Tetragonal Ti2ReGa2 from first principles

Ti2ReGa2 was modelled from Ti2MoGa2 (P4/mbm) by replacing Mo by Re.

Method
Structure relaxed by r2SCAN in the program VASP. Relaxed separately: PBEsol (GPAW), the machine-learned potential PET-OMat-S and vdW-DF3-opt1 (Quantum ESPRESSO).

Computing times, on virtual CPUs of a shared Intel Xeon server
Method | k-points | One run
r2SCAN (VASP) | 5×5×9 | not given
r2SCAN (GPAW) | 5×5×9 | 2.3 min on 6 CPUs
PBEsol (GPAW) | 5×5×9 | 2.2 min on 2 CPUs
vdW-DF3-opt1 (Quantum ESPRESSO) | 5×5×9 | not given
SCAN (GPAW) | 5×5×9 | 2.9 min on 4 CPUs
PET-OMat-S | n/a | under 1 s on 1 CPU
One run is the wall time to compute the 10-atom cell from scratch, at fixed geometry with those k-points, plus any analysis of its bands, orbitals and charges, which differs between methods.

vdW-DF3-opt1 is a nonlocal van der Waals functional of the third generation, whose exchange and kernel were fitted together to molecular dimers. The density of states is a broadened average over interpolated bands, and can be 20% or more from the value at the Fermi level itself.

Properties
Formation energy (eV/atom): r2SCAN gives −0.471, PBEsol gives −0.412, PET-OMat-S gives −0.381, vdW-DF3-opt1 gives −0.428
Volume per atom (Å³): r2SCAN gives 15.10, PBEsol gives 14.92, PET-OMat-S gives 15.41, vdW-DF3-opt1 gives 14.88
Density of states at E_F (states/eV per atom): r2SCAN gives 0.35, PBEsol gives 0.39, vdW-DF3-opt1 gives 0.40

It has no band gap in r2SCAN, and the states at the Fermi level are mainly Ti d and Re d.

Stability
At 0 K, PET-OMat-S finds it unstable against strain.

Structure
data_Ti2ReGa2
_symmetry_space_group_name_H-M 'P4/mbm'
_symmetry_Int_Tables_number 127
_cell_length_a 6.652
_cell_length_b 6.652
_cell_length_c 3.412
_cell_angle_alpha 90
_cell_angle_beta 90
_cell_angle_gamma 90
loop_
_atom_site_label
_atom_site_fract_x
_atom_site_fract_y
_atom_site_fract_z
Ti1 0.3247 0.1753 0
Ga1 0.1286 0.3714 0.5
Re1 0 0 0.5